Relaxed structures from a DFT study of interstitial Ru in CaF2 (Fm-3m)

They can include metastable forms and reference structures, such as a clean host or a free molecule. Learned potentials proposed many of the starting structures, and made any amorphous part.

A periodic cell (20 Ca, 40 F and 1 Ru atoms, charge -1, net moment 3 μB), relaxed in HSE06:
61
Lattice="-2.7192 5.4383 8.1575 8.1575 5.4383 2.7192 -8.1575 5.4383 -2.7192" pbc="T T T"
F -6.874 6.802 -1.435
Ca -2.968 8.118 -0.25
Ca -5.489 5.474 -0.081
Ca -2.755 2.755 -0.033
F -5.291 8.412 0.141
F 1.251 4.17 1.247
F -4.091 3.955 1.349
F -4.057 6.503 1.258
F -6.935 6.721 1.309
F 1.395 6.806 1.332
F -1.31 6.892 1.28
F 1.453 9.512 1.284
F -1.388 4.18 1.358
F -1.079 9.827 1.514
Ca -5.632 8.14 2.479
Ru -2.86 8.472 2.493
Ca 0.05 2.8 2.672
Ca 2.704 5.331 2.676
Ca -2.72 5.433 2.704
Ca 0.081 8.191 2.678
Ca -2.672 11.164 2.729
F 4.046 6.72 4.016
F 1.369 6.833 4.037
F -4.143 6.879 4.049
F 6.784 6.992 4.041
F -6.797 9.52 4.036
F 1.372 9.539 4.023
F -4.11 12.398 4.043
F -1.424 4.105 4.069
F 1.18 4.223 4.113
F -1.334 6.786 4.101
F -1.315 9.55 4.133
F -9.533 9.577 4.052
F -1.361 12.345 4.117
F -3.993 9.746 4.253
Ca -0.042 5.511 5.447
Ca 2.678 8.184 5.387
Ca -5.468 10.894 5.375
Ca -0.041 10.888 5.43
Ca -2.752 13.674 5.439
Ca -2.74 8.22 5.459
F -6.874 12.166 6.6
F 1.328 6.835 6.731
F 1.325 9.538 6.708
F -4.14 12.257 6.716
F 1.306 12.251 6.739
F -4.087 6.822 6.759
F -1.381 6.872 6.788
F -6.783 9.532 6.76
F -4.105 9.538 6.849
F -1.393 9.579 6.788
F 4.044 9.605 6.79
F -1.406 12.299 6.788
Ca -2.733 5.491 8.115
Ca -2.773 10.953 8.118
Ca 2.716 10.962 8.082
Ca 0.011 13.61 8.129
Ca -0.058 8.218 8.17
F 1.389 9.653 9.295
F 4.045 9.541 9.534
F 1.364 12.28 9.472

A periodic cell (20 Ca, 40 F and 1 Ru atoms, charge +4), relaxed in DD-RSH-CAM:
61
Lattice="-2.7192 5.4383 8.1575 8.1575 5.4383 2.7192 -8.1575 5.4383 -2.7192" pbc="T T T"
F -6.756 6.781 -1.302
Ca -5.369 5.391 -0.077
Ca -2.719 2.718 -0.003
Ca -2.719 8.157 -0.003
Ca -0.069 5.391 0.071
F -4.077 4.08 1.302
F -4.154 6.785 1.331
F 1.318 6.781 1.296
F -4.154 9.529 1.331
F 1.318 9.533 1.297
F -1.385 4.091 1.432
F 1.401 4.094 1.417
F -1.414 6.795 1.355
F -1.414 9.518 1.355
F -7.014 7.011 1.577
F -7.014 9.302 1.577
Ca 0.016 2.718 2.429
Ca -2.794 5.484 2.647
Ca 2.788 5.484 2.642
Ca -2.794 10.829 2.647
Ru -8.158 8.157 2.718
Ca -5.151 8.157 2.733
Ca -0.072 8.156 2.666
Ca 8.089 5.484 2.791
F -9.301 9.303 3.856
F -7.017 9.303 3.859
F 1.364 6.78 4.009
F 4.081 6.795 4.021
F 1.364 9.533 4.009
F -4.018 12.219 4.034
F -4.139 6.781 4.117
F -1.427 6.78 4.071
F -4.139 9.533 4.117
F -1.427 9.533 4.071
F 6.773 6.784 4.151
F -1.139 3.864 4.292
F -1.139 12.449 4.292
Ca 0 5.787 5.436
Ca 2.769 8.156 5.364
Ca 0 10.526 5.436
Ca -3.005 13.595 5.419
Ca -2.769 8.157 5.508
Ca -5.364 10.923 5.504
F -1.143 12.449 6.575
F 1.14 12.449 6.578
F -6.772 9.529 6.72
F -4.08 6.795 6.849
F 1.427 6.78 6.799
F -4.081 9.519 6.849
F 1.427 9.533 6.799
F 4.139 9.533 6.753
F -6.743 12.233 6.797
F -4.003 12.223 6.821
F -1.364 6.78 6.862
F -1.364 9.533 6.862
Ca 0.072 8.157 8.204
Ca 2.794 10.829 8.223
Ca -0.016 13.595 8.441
F 1.385 12.223 9.439
F 1.414 9.518 9.516
F 4.154 9.529 9.54

A periodic cell (20 Ca, 40 F and 1 Ru atoms, charge +3, net moment 1 μB), relaxed in DD-RSH-CAM:
61
Lattice="-2.7192 5.4383 8.1575 8.1575 5.4383 2.7192 -8.1575 5.4383 -2.7192" pbc="T T T"
F -6.735 6.768 -1.434
Ca -2.719 2.718 -0.003
Ca -5.396 5.423 -0.028
Ca -2.719 8.157 -0.003
Ca -0.046 5.392 0.071
F -4.066 4.068 1.326
F -6.758 6.695 1.313
F -4.03 6.772 1.335
F 1.325 6.79 1.312
F -4.144 9.52 1.32
F 1.395 4.085 1.4
F -1.375 6.764 1.361
F -1.407 9.49 1.355
F 1.297 9.545 1.428
F -1.349 4.044 1.454
F -6.945 9.163 1.499
Ca 0.086 2.624 2.447
Ca 2.765 5.482 2.643
Ca -2.784 10.82 2.649
Ca -2.749 5.448 2.673
Ca 8.116 5.452 2.741
Ca -5.183 8.091 2.664
Ca -0.063 8.118 2.691
Ru -8.153 8.158 2.713
F -7.104 9.362 3.906
F 1.345 6.663 4.05
F 4.081 6.783 4.023
F -4.131 6.779 4.103
F -1.433 6.783 4.078
F 6.775 6.756 4.134
F 1.375 9.358 4.056
F -4.184 9.522 4.084
F -1.425 9.533 4.056
F -9.556 9.615 4.118
F -3.973 12.229 4.067
F -1.054 12.39 4.249
F -1.19 3.928 4.383
Ca 2.78 8.118 5.393
Ca 0.076 10.568 5.356
Ca -0.074 5.744 5.514
Ca -2.78 8.194 5.478
Ca -5.374 10.932 5.502
Ca -2.979 13.662 5.486
F 1.187 12.384 6.489
F -6.774 9.558 6.739
F -1.212 12.591 6.651
F -4.092 6.807 6.825
F 1.425 6.78 6.815
F -1.374 6.954 6.814
F -4.081 9.531 6.847
F 1.433 9.53 6.793
F 4.13 9.536 6.767
F -1.344 9.652 6.821
F -4.013 12.231 6.832
F -6.75 12.261 6.797
Ca 0.063 8.195 8.181
Ca 2.75 10.866 8.198
Ca -0.083 13.69 8.427
F 1.35 12.269 9.418
F 4.03 9.542 9.537
F 1.375 9.55 9.509

A periodic cell (20 Ca, 40 F and 1 Ru atoms, charge +2, net moment 2 μB), relaxed in DD-RSH-CAM:
61
Lattice="-2.7192 5.4383 8.1575 8.1575 5.4383 2.7192 -8.1575 5.4383 -2.7192" pbc="T T T"
F -6.781 6.782 -1.401
Ca -2.722 2.718 -0.019
Ca -5.414 5.432 -0.02
Ca -0.025 5.439 0.003
Ca -2.723 8.157 -0.019
F -4.073 4.06 1.318
F -1.353 4.073 1.317
F -4.04 6.769 1.333
F -1.365 6.785 1.334
F 1.336 6.784 1.323
F -4.143 9.497 1.342
F -1.4 9.512 1.336
F 1.376 4.092 1.358
F -6.765 6.739 1.371
F 4.065 6.803 1.363
F 1.336 9.531 1.362
Ca 0.01 2.704 2.46
Ca -2.717 5.427 2.683
Ca 2.738 5.435 2.677
Ca -5.235 8.06 2.711
Ru -8.161 8.157 2.701
Ca -0.044 8.159 2.664
Ca -2.767 10.845 2.656
F 1.347 6.722 4.033
F 4.071 6.768 4.044
F -7.003 9.302 3.952
F 1.369 9.426 4.042
F -9.557 9.575 4.028
F -1.384 4.133 4.086
F -4.039 6.779 4.088
F 6.773 6.772 4.088
F -1.386 6.889 4.056
F -4.149 9.521 4.065
F -1.395 9.596 4.057
F -4.015 12.231 4.054
F 1.169 3.863 4.159
F -1.161 12.45 4.167
Ca -0.09 5.667 5.42
Ca 2.754 8.116 5.383
Ca 0.084 10.646 5.419
Ca -2.929 13.691 5.408
Ca -2.761 8.197 5.456
Ca -5.397 10.906 5.462
F -1.175 12.45 6.679
F 1.388 6.718 6.781
F -4.091 6.815 6.8
F -1.375 6.888 6.796
F 1.38 9.424 6.783
F -6.779 9.541 6.75
F -4.078 9.546 6.794
F 4.033 9.534 6.75
F -1.353 9.591 6.805
F -6.763 12.24 6.783
F 1.379 12.18 6.752
F -4.021 12.255 6.777
Ca 0.037 8.154 8.174
Ca 2.71 10.886 8.155
Ca -0.016 13.609 8.376
F 1.359 9.528 9.504
F 4.034 9.544 9.505
Ca 5.408 10.882 10.858

A periodic cell (20 Ca, 40 F and 1 Ru atoms, charge +1, net moment 3 μB), relaxed in DD-RSH-CAM:
61
Lattice="-2.7192 5.4383 8.1575 8.1575 5.4383 2.7192 -8.1575 5.4383 -2.7192" pbc="T T T"
F -6.79 6.79 -1.379
F -4.079 6.794 -1.356
F -4.083 4.08 -1.343
Ca -2.719 2.718 -0.003
Ca -5.428 5.444 0.006
Ca -2.719 8.157 -0.003
F -1.355 4.08 1.336
F 1.367 4.085 1.339
F -1.36 6.794 1.35
F -4.072 4.081 1.357
F 4.079 4.081 1.363
F -6.795 6.799 1.362
F -4.059 6.795 1.361
F 1.352 6.789 1.374
F 4.074 6.795 1.377
F -4.058 9.518 1.361
F -1.359 9.519 1.35
F 1.352 9.524 1.373
Ca 0.009 2.719 2.546
Ca -2.71 5.431 2.706
Ca 2.729 5.431 2.725
Ru -8.157 8.157 2.716
Ca -5.268 8.157 2.725
Ca -0.022 8.157 2.695
Ca -2.71 10.882 2.706
F -1.354 4.075 4.072
F 1.363 4.075 4.081
F -4.062 6.789 4.084
F -1.366 6.815 4.073
F 1.362 6.815 4.069
F 4.085 6.794 4.076
F 6.802 6.795 4.056
F -9.52 9.514 4.071
F -6.802 9.514 4.079
F -4.062 9.524 4.084
F -1.366 9.498 4.073
F 1.362 9.498 4.069
F -4.095 12.228 4.068
F -1.355 12.238 4.073
Ca 0 5.611 5.436
Ca 2.741 8.156 5.413
Ca 0 10.703 5.435
Ca -5.447 10.87 5.445
Ca -2.89 13.595 5.427
Ca -2.741 8.157 5.458
F -4.085 6.794 6.795
F -1.362 6.816 6.802
F 1.366 6.815 6.798
F -4.085 9.519 6.795
F -1.362 9.498 6.802
F 1.366 9.498 6.798
F 4.062 9.524 6.787
F -4.099 12.233 6.791
F -1.363 12.239 6.79
F 1.354 12.238 6.799
Ca -2.729 10.882 8.146
Ca 0.023 8.157 8.176
Ca 2.71 10.882 8.164
Ca -0.009 13.595 8.325
F 4.059 9.518 9.51
Ca 5.428 10.87 10.865

A periodic cell (20 Ca, 40 F and 1 Ru atoms, net moment 2 μB), relaxed in DD-RSH-CAM:
61
Lattice="-2.7192 5.4383 8.1575 8.1575 5.4383 2.7192 -8.1575 5.4383 -2.7192" pbc="T T T"
F -6.797 6.801 -1.42
Ca -2.719 2.719 -0.003
Ca -5.381 5.391 -0.041
Ca -2.719 8.156 -0.002
F -6.637 6.627 1.219
F -1.35 4.073 1.347
F 1.358 4.083 1.326
F -4.003 6.786 1.35
F -4.06 4.06 1.357
F 4.057 4.079 1.359
F -1.337 6.796 1.355
F 1.361 6.792 1.387
F 4.069 6.801 1.367
F -4.053 9.508 1.354
F -1.361 9.519 1.365
F 1.358 9.513 1.415
Ca 0.038 2.694 2.627
Ca -2.708 5.436 2.711
Ca 2.724 5.433 2.716
Ca -5.343 8.113 2.682
Ca -0.003 8.14 2.719
Ru -8.157 8.157 2.716
Ca -2.721 10.87 2.716
Ca 8.101 5.485 2.755
F 1.421 4.045 4.015
F -1.353 12.182 4.031
F -1.405 4.125 4.073
F -4.058 6.792 4.078
F -1.367 6.816 4.075
F 1.353 6.761 4.093
F 4.075 6.786 4.079
F 6.773 6.815 4.075
F 1.37 9.426 4.089
F -4.077 9.517 4.068
F -1.359 9.495 4.068
F -6.804 9.571 4.12
F -4.081 12.235 4.083
F -9.678 9.686 4.214
Ca 2.729 8.141 5.432
Ca -2.729 8.172 5.438
Ca 0.044 10.781 5.394
Ca -5.436 10.881 5.436
Ca -0.044 5.533 5.477
Ca -2.815 13.638 5.47
F -4.097 6.814 6.795
F 1.359 6.818 6.803
F -1.37 6.888 6.782
F -6.773 9.499 6.796
F -4.074 9.527 6.792
F 1.367 9.497 6.796
F 4.058 9.521 6.793
F -1.352 9.552 6.778
F -6.796 12.233 6.787
F -4.104 12.244 6.798
F 1.405 12.188 6.797
F -1.421 12.269 6.856
Ca 0.003 8.173 8.152
Ca -2.724 10.881 8.154
Ca 2.708 10.878 8.16
Ca -0.037 13.62 8.244
F 4.003 9.527 9.521

A periodic cell (20 Ca, 40 F and 1 Ru atoms, charge -1, net moment 1 μB), relaxed in DD-RSH-CAM:
61
Lattice="-2.7192 5.4383 8.1575 8.1575 5.4383 2.7192 -8.1575 5.4383 -2.7192" pbc="T T T"
F -6.884 6.8 -1.411
Ca -2.847 7.837 -0.379
Ca -5.553 5.366 -0.072
Ca -2.772 2.683 -0.006
F -4.578 8.992 0.784
F -4.108 6.554 1.203
F 1.412 9.435 1.247
F -4.148 4.004 1.293
F -1.392 4.152 1.329
F -1.305 6.738 1.256
F -6.793 6.798 1.33
F 1.359 6.771 1.334
F 1.347 4.082 1.362
Ru -2.691 9.517 1.362
F -0.838 10.12 1.969
Ca -2.75 5.49 2.637
Ca 0.022 2.799 2.707
Ca 2.706 5.438 2.674
Ca 8.058 5.467 2.716
Ca -5.451 8.134 2.655
Ca -0.053 8.144 2.663
Ca -2.666 11.255 3.032
F -1.434 4.176 4.033
F -4.127 6.823 4.028
F 1.287 6.819 4.013
F -1.403 6.867 4.037
F -6.874 9.488 4.03
F 1.275 9.509 4.01
F -9.55 9.558 4.048
F 1.237 4.149 4.106
F 3.951 6.826 4.119
F 6.741 7.062 4.144
F -4.215 9.572 4.089
F -4.197 12.403 4.153
F -1.246 12.461 4.218
F -1.491 9.684 4.35
Ca -0.072 5.472 5.394
Ca -2.797 8.192 5.381
Ca 2.641 8.189 5.382
Ca -5.533 10.797 5.359
Ca -0.002 10.908 5.443
Ca -2.713 13.695 5.436
F -6.984 12.05 6.587
F -1.446 6.809 6.743
F 1.291 6.791 6.704
F 1.314 9.522 6.672
F 4.043 9.581 6.706
F -4.058 12.09 6.659
F -4.123 6.784 6.764
F -6.807 9.444 6.755
F -4.13 9.469 6.784
F 1.354 12.231 6.774
F -1.385 12.251 6.808
F -1.393 9.514 6.866
Ca -0.089 8.131 8.077
Ca -2.728 10.846 8.128
Ca 2.704 10.851 8.127
Ca -0.019 13.569 8.114
F 1.344 9.417 9.222
F 4.093 9.475 9.38
F 1.324 12.195 9.483

A periodic cell (20 Ca, 40 F and 1 Ru atoms, charge -2), relaxed in DD-RSH-CAM:
61
Lattice="-2.7192 5.4383 8.1575 8.1575 5.4383 2.7192 -8.1575 5.4383 -2.7192" pbc="T T T"
F -4.144 6.679 -1.379
F -6.861 6.794 -1.378
Ca -2.534 8.121 -0.061
Ca -5.436 5.457 -0.018
Ca 0.002 5.488 0.022
Ca -2.733 2.799 0.085
F -4.096 4.123 1.339
F -6.788 6.811 1.328
F -4.084 6.809 1.343
F -1.38 4.087 1.352
F 1.298 4.076 1.377
F 1.395 6.738 1.402
F -4.086 9.575 1.409
F 1.412 9.605 1.382
F 3.894 3.865 1.504
F -1.393 6.709 1.459
F 3.967 6.938 1.465
F -1.432 9.586 1.497
Ca -5.407 8.209 2.636
Ca 0.009 8.175 2.598
Ca -0.027 2.703 2.695
Ca 2.744 5.41 2.719
Ca -2.712 5.421 2.751
Ca -2.729 10.907 2.751
F -9.409 9.592 3.946
F -1.287 4.122 4.007
F 1.373 6.793 4.035
F -3.945 6.932 3.988
F 1.374 9.524 3.985
F 1.385 4.076 4.053
F 4.064 6.822 4.096
F 6.739 6.821 4.131
F -1.309 6.851 4.075
F -6.769 9.462 4.053
F -4.059 9.493 4.097
F -1.328 9.544 4.114
F -4.079 12.127 4.061
F -1.345 12.248 4.093
Ca 0.013 5.449 5.371
Ca -5.473 10.857 5.422
Ca 0.024 10.865 5.401
Ca 2.695 8.093 5.452
Ca -2.609 8.233 5.468
Ca -2.804 13.544 5.623
F 1.065 9.227 6.522
F 4.222 9.316 6.637
F 1.351 6.652 6.74
F 1.332 12.32 6.701
F -1.325 6.785 6.757
F -6.82 9.488 6.772
F -4.139 9.485 6.779
F -4.115 11.978 6.795
F -1.271 12.128 6.761
F -1.442 9.53 6.862
F -3.909 7.036 6.979
F -2.815 13.718 8.034
Ca -0.2 13.646 8.124
Ca -2.812 16.129 8.067
Ca -0.029 8.067 8.155
Ru 2.777 9.362 8.233
Ca 2.804 11.713 8.252

A periodic cell (20 Ca, 40 F and 1 Ru atoms, charge -3, net moment 1 μB), relaxed in DD-RSH-CAM:
61
Lattice="-2.7192 5.4383 8.1575 8.1575 5.4383 2.7192 -8.1575 5.4383 -2.7192" pbc="T T T"
F -4.147 4.025 -1.374
F -6.893 6.833 -1.364
Ca -5.501 5.503 -0.02
Ca -0.043 5.529 0.038
Ca -2.587 8.121 -0.042
Ca -2.78 2.805 0.164
F -1.381 4.135 1.322
F -4.209 4.225 1.289
F -6.804 6.861 1.337
F -4.113 6.871 1.289
F 1.234 4.126 1.385
F 1.359 6.79 1.413
F 3.963 6.92 1.433
F 1.373 9.617 1.36
F -1.441 6.729 1.514
F -4.06 9.614 1.456
F -1.445 9.611 1.5
F 3.761 3.777 1.639
Ca -5.392 8.23 2.628
Ca -0.03 8.196 2.648
Ca -0.09 2.741 2.705
Ca 2.723 5.432 2.729
Ca -2.754 5.305 2.843
Ca -2.732 10.963 2.764
F -3.918 6.994 3.935
F -9.374 9.598 3.969
F 1.296 9.586 3.966
F 1.431 4.117 4.071
F -1.138 4.225 4.06
F 4.027 6.793 4.064
F 6.753 6.809 4.112
F -1.292 6.894 4.137
F 1.389 6.851 4.071
F -6.764 9.473 4.063
F -4.076 9.47 4.137
F -1.367 9.562 4.135
F -1.285 12.205 4.123
F -4.128 11.985 4.15
Ca 0.052 5.505 5.415
Ca 0.038 10.858 5.429
Ca -2.631 8.239 5.484
Ca -5.502 10.817 5.468
Ca -2.753 13.514 5.477
Ca 2.826 8.128 5.567
F 5.095 8.493 5.826
F 1.018 9.181 6.519
F 1.309 12.351 6.702
F 1.359 6.665 6.794
F -1.341 6.795 6.804
F -4.168 9.486 6.814
F -4.179 11.991 6.832
F -6.896 12.091 6.761
F -1.293 12.137 6.779
F -1.474 9.551 6.881
F -3.945 7.043 6.994
F -2.909 13.77 7.971
Ca -2.819 16.126 8.022
Ca -0.194 13.649 8.13
Ca -0.038 8.091 8.182
Ru 2.846 9.398 8.226
Ca 2.838 11.713 8.192

A periodic cell (20 Ca, 40 F and 1 Ru atoms, charge -4), relaxed in DD-RSH-CAM:
61
Lattice="-2.7192 5.4383 8.1575 8.1575 5.4383 2.7192 -8.1575 5.4383 -2.7192" pbc="T T T"
F -6.967 6.868 -1.314
Ca -5.534 5.508 -0.02
Ca -0.055 5.549 0.047
Ca -2.784 2.763 0.124
Ca -2.54 8.222 0.086
F -4.252 4.142 1.24
F -1.407 4.146 1.231
F -4.089 6.815 1.256
F 1.431 9.631 1.302
F 1.228 4.162 1.411
F 1.4 6.794 1.379
F -6.754 6.886 1.359
F 4 6.905 1.42
F -3.975 9.585 1.509
F -1.407 6.736 1.617
F -1.356 9.637 1.607
F 3.713 3.56 1.774
Ca -5.375 8.227 2.633
Ca -0.149 2.789 2.705
Ca 2.783 5.402 2.692
Ca 0.033 8.178 2.671
Ca -2.864 5.235 2.77
Ca -2.68 11.052 2.799
F -1.098 4.438 3.891
F -3.838 7.021 3.916
F -9.464 9.574 3.861
F 1.222 9.647 3.914
F 1.429 6.841 3.991
F 1.48 4.123 4.084
F 4.038 6.742 4.071
F 6.763 6.801 4.054
F -6.839 9.466 4.058
F -4.164 9.467 4.147
F -1.19 12.26 4.135
F -1.446 9.692 4.215
F -1.172 7.086 4.265
F -4.021 11.984 4.281
Ca 0.064 5.531 5.388
Ca -2.629 8.292 5.487
Ca -5.517 10.81 5.47
Ca 0.058 10.876 5.464
Ca 2.889 8.135 5.623
Ca -3.029 13.621 5.568
F 5.267 8.351 5.681
F 0.965 9.068 6.45
F -7.107 11.92 6.568
F 1.493 6.597 6.663
F 1.316 12.378 6.715
F -6.806 9.392 6.761
F -4.126 9.512 6.783
F -1.337 12.128 6.775
F -1.318 6.752 6.857
F -3.91 7.065 6.935
F -1.474 9.544 6.942
F -4.33 11.989 6.981
F -2.893 13.748 8.021
Ca -0.193 13.646 8.074
Ca -2.836 16.159 8.059
Ca -0.066 8.095 8.197
Ca 2.88 11.647 8.152
Ru 2.626 9.358 8.281

A periodic cell (20 Ca, 40 F and 1 Ru atoms, charge +2), relaxed in DD-RSH-CAM:
61
Lattice="-2.7192 5.4383 8.1575 8.1575 5.4383 2.7192 -8.1575 5.4383 -2.7192" pbc="T T T"
F -6.746 6.776 -1.462
Ca -5.353 5.391 -0.061
Ca -2.719 2.718 -0.003
Ca -0.019 5.424 0.042
Ca -2.719 8.157 -0.003
F -6.645 6.576 1.226
F -4.051 4.051 1.334
F -3.974 6.751 1.336
F 1.337 6.79 1.34
F -4.116 9.51 1.329
F -1.328 4.045 1.435
F 1.383 4.085 1.373
F -1.351 6.763 1.362
F -6.881 9.152 1.442
F -1.404 9.497 1.368
F 1.307 9.537 1.457
Ca 0.103 2.615 2.505
Ca -5.229 8.048 2.63
Ca -2.712 5.42 2.7
Ca 2.739 5.451 2.672
Ca -0.048 8.105 2.706
Ru -8.162 8.161 2.721
Ca -2.769 10.834 2.681
Ca 8.072 5.484 2.773
F 4.072 6.77 4.035
F -7.109 9.424 3.962
F 1.331 6.63 4.077
F -4.11 6.777 4.093
F -1.428 6.793 4.081
F 6.754 6.781 4.137
F 1.383 9.304 4.071
F -4.186 9.515 4.063
F -1.415 9.522 4.053
F -3.97 12.237 4.089
F -9.671 9.738 4.208
F -1.045 12.327 4.19
F -1.242 3.985 4.367
Ca 0.112 10.627 5.32
Ca 2.779 8.105 5.413
Ca -2.778 8.207 5.458
Ca -5.388 10.919 5.47
Ca -2.926 13.705 5.523
Ca -0.113 5.683 5.552
F 1.243 12.328 6.5
F -6.754 9.532 6.733
F -1.276 12.596 6.709
F -4.107 6.823 6.818
F 1.415 6.791 6.818
F -1.382 7.009 6.799
F -4.072 9.543 6.836
F 1.429 9.52 6.79
F 4.11 9.537 6.777
F -1.332 9.683 6.794
F -4.041 12.242 6.822
F -6.753 12.255 6.784
Ca 0.048 8.208 8.165
Ca 2.713 10.894 8.171
Ca -0.104 13.7 8.364
F 1.327 12.268 9.435
F 1.351 9.55 9.508
F 3.974 9.562 9.534

A periodic cell (20 Ca, 40 F and 1 Ru atoms, charge -4, net moment 2 μB), relaxed in DD-RSH-CAM:
61
Lattice="-2.7192 5.4383 8.1575 8.1575 5.4383 2.7192 -8.1575 5.4383 -2.7192" pbc="T T T"
F -4.132 4.133 -1.376
F -6.926 6.781 -1.416
F -5.25 8.32 -0.072
Ca -5.48 5.609 -0.043
Ca -2.745 8.076 0.028
Ca -0.023 5.581 0.057
Ca -2.764 2.807 0.245
F -4.296 4.132 1.221
F -1.353 4.246 1.328
F 1.227 4.168 1.324
F 1.383 6.851 1.349
F 1.388 9.564 1.289
F -3.992 6.668 1.427
F -6.829 6.888 1.399
F -1.338 6.889 1.481
F 4.025 7.085 1.471
F -3.851 9.56 1.517
F -1.271 9.708 1.588
Ca -5.372 8.249 2.504
Ca 2.901 5.24 2.595
Ca 0.02 2.773 2.716
Ca 0.018 8.234 2.728
Ca -2.662 11.037 2.784
Ca -2.82 5.268 2.862
F 1.263 9.743 3.868
F 4.011 6.664 4.046
F 1.352 6.953 4.03
F -4.003 7.102 3.994
F -9.306 9.665 4.023
F -1.161 4.151 4.124
F 1.417 4.284 4.124
F -1.363 6.837 4.118
F 6.841 6.863 4.07
F -6.681 9.39 4.071
F -3.996 9.59 4.116
F -1.219 12.218 4.138
F -1.359 9.548 4.174
F -3.991 12.105 4.261
Ca 0.068 5.585 5.404
Ca -2.646 13.632 5.378
Ca 2.816 8.089 5.469
Ca -2.641 8.249 5.485
F 5.259 8.347 5.518
Ca -5.428 10.789 5.451
Ca 0.045 10.827 5.484
F 0.793 8.884 6.226
F -6.858 12.087 6.648
F 1.54 6.536 6.7
F 1.265 12.33 6.711
F -1.295 6.877 6.812
F -4.176 9.382 6.818
F -1.363 12.294 6.796
F -3.939 6.908 6.922
F -1.531 9.66 6.864
F -4.25 11.935 6.949
F -3.351 14.185 7.503
Ca -0.053 13.691 8.142
Ca -2.756 16.237 8.117
Ru 2.753 9.198 8.203
Ca 2.746 11.673 8.179
Ca -0.015 8.177 8.257

A periodic cell (20 Ca, 40 F and 1 Ru atoms, charge -1, net moment 3 μB), relaxed in DD-RSH-CAM:
61
Lattice="-2.7192 5.4383 8.1575 8.1575 5.4383 2.7192 -8.1575 5.4383 -2.7192" pbc="T T T"
F -6.893 6.791 -1.456
Ca -3.019 8.117 -0.264
Ca -5.49 5.488 -0.095
Ca -2.769 2.763 -0.037
F -5.361 8.34 0.06
F 1.245 4.18 1.248
F -4.061 6.529 1.268
F -6.961 6.703 1.288
F 1.407 6.806 1.33
F -1.309 6.911 1.3
F 1.491 9.506 1.27
F -4.084 3.99 1.354
F -1.384 4.186 1.376
F -0.986 9.883 1.635
Ca -5.652 8.127 2.416
Ru -2.821 8.443 2.546
Ca 0.048 2.792 2.65
Ca 2.718 5.313 2.69
Ca -2.739 5.399 2.701
Ca 0.137 8.201 2.672
Ca -2.694 11.189 2.708
F 1.354 6.821 4.042
F 4.029 6.8 4.01
F -4.138 6.897 4.041
F 6.765 7.005 4.034
F -6.775 9.509 4.009
F 1.399 9.541 4.014
F -9.532 9.577 4.047
F -4.117 12.417 4.043
F -1.438 4.108 4.078
F 1.161 4.204 4.087
F -1.381 6.807 4.059
F -1.374 12.338 4.117
F -1.282 9.488 4.169
F -3.868 9.798 4.354
Ca -0.051 5.511 5.425
Ca 2.671 8.192 5.385
Ca -5.458 10.886 5.358
Ca -0.051 10.876 5.425
Ca -2.753 13.67 5.445
Ca -2.735 8.226 5.52
F -6.877 12.149 6.58
F 1.325 6.828 6.722
F -6.767 9.535 6.741
F 1.317 9.537 6.702
F -4.158 12.26 6.726
F 1.31 12.251 6.713
F -4.089 6.811 6.762
F -1.379 6.857 6.78
F -1.39 9.581 6.811
F 4.033 9.609 6.802
F -1.411 12.299 6.785
F -4.097 9.532 6.896
Ca -2.744 5.474 8.122
Ca -2.774 10.962 8.133
Ca 2.708 10.967 8.08
Ca 0.022 13.607 8.116
Ca -0.072 8.21 8.176
F 1.372 9.641 9.28
F 4.034 9.527 9.549
F 1.371 12.278 9.452

A periodic cell (20 Ca and 40 F atoms), relaxed in DD-RSH-CAM:
60
Lattice="-2.7192 5.4383 8.1575 8.1575 5.4383 2.7192 -8.1575 5.4383 -2.7192" pbc="T T T"
F -6.806 6.763 -1.36
F -4.083 6.767 -1.357
Ca -2.72 2.686 -0.003
Ca -5.441 5.404 -0.002
Ca -0.006 5.402 -0.001
Ca -2.72 8.121 -0.003
F -4.088 4.044 1.357
F -1.364 4.038 1.362
F 4.074 4.046 1.358
F 1.351 4.051 1.357
F -6.802 6.759 1.359
F -4.083 6.765 1.362
F -1.361 6.757 1.358
F 1.359 6.764 1.358
F -4.077 9.482 1.36
F -1.36 9.479 1.361
F 1.357 9.486 1.357
Ca -0.003 2.681 2.716
Ca -2.723 5.4 2.715
Ca 2.718 5.399 2.717
Ca -5.445 8.123 2.718
Ca -0.002 8.125 2.718
Ca -2.722 10.842 2.716
F -1.36 4.048 4.077
F 1.358 4.041 4.071
F -4.09 6.77 4.081
F -1.364 6.763 4.075
F 1.355 6.753 4.075
F 4.075 6.763 4.073
F 6.795 6.757 4.075
F -9.521 9.476 4.077
F -6.798 9.482 4.076
F -4.083 9.486 4.083
F -1.366 9.486 4.077
F 1.354 9.48 4.072
F -4.083 12.205 4.069
F -1.359 12.201 4.077
Ca -0.004 5.402 5.438
Ca -2.721 8.121 5.441
Ca 2.712 8.125 5.433
Ca -5.445 10.849 5.438
Ca 0.002 10.837 5.438
Ca -2.721 13.562 5.429
F -4.085 6.765 6.795
F -1.362 6.755 6.795
F 1.358 6.767 6.799
F -6.802 9.483 6.792
F -4.086 9.482 6.795
F -1.365 9.481 6.794
F 1.349 9.484 6.799
F 4.075 9.483 6.794
F -4.08 12.204 6.789
F -1.366 12.196 6.795
F 1.357 12.203 6.798
Ca -0.012 8.117 8.159
Ca 2.713 10.843 8.161
Ca -0.004 13.562 8.152
Ca -2.725 16.278 8.153
F 4.082 9.483 9.516
F 1.358 12.21 9.514
